Computed properties of Cd2Si2S3Te3 (C2/m)

The starting structure is that of Sb2Te3 (R-3m), with half of the Te replaced by S and Sb replaced by equal parts of Cd and Si in one ordered arrangement.

Method
VASP relaxed the cell in rev-vdW-DF2, with PBE PAW potentials (Si, S, Cd, Te), a 450 eV cutoff, Gaussian smearing of 0.1 eV.

Computing times, on virtual CPUs of a shared server
Method | k-points | One run
rev-vdW-DF2 (VASP) | 8×5×8 | 3.5 min on 12 CPUs
r2SCAN+rVV10 (VASP) | 8×5×8 | 10 min on 6 CPUs
One run is the wall time to compute the 10-atom cell from scratch, at fixed geometry with those k-points, plus any analysis of its bands, orbitals and charges, which differs between methods.

A machine-learned potential finds that this structure, once disturbed, distorts and gains at least 60 meV per atom. The density of states is a broadened average over interpolated bands, and can be 20% or more from the value at the Fermi level itself. The formation energy's elemental references include the S8 molecule.

Structure
The crystal is monoclinic (C2/m). Its primitive cell in JSON:
{"lattice_angstrom": [[0.0, 3.8243, 0.0], [-1.5822, 0.0, 6.8636], [9.2946, -1.9121, -1.1673]], "species": ["Si", "Si", "S", "S", "S", "Cd", "Cd", "Te", "Te", "Te"], "fractional": [[0.5918, 0.212, 0.1835], [0.4082, 0.788, 0.8165], [0.3307, 0.9632, 0.6613], [0.0, 0.0, 0.0], [0.6693, 0.0368, 0.3387], [0.8911, 0.2069, 0.7822], [0.1089, 0.7931, 0.2178], [0.1728, 0.4664, 0.3456], [0.8272, 0.5336, 0.6544], [0.5, 0.5, 0.0]]}

Properties
Property | rev-vdW-DF2
Formation energy (eV/atom) | −0.225
Volume per atom (Å³) | 23.69
Density of states at E_F (states/eV per atom) | 0.32

It has no band gap in rev-vdW-DF2. With 10×6×10 k-points in place of 8×5×8, rev-vdW-DF2 gives a density of states at E_F of 0.37 states/eV per atom.

Stability
At 0 K, local-orbital LDA in the program CP2K finds it unstable, with imaginary vibration at the zone centre (down to 147i cm⁻¹).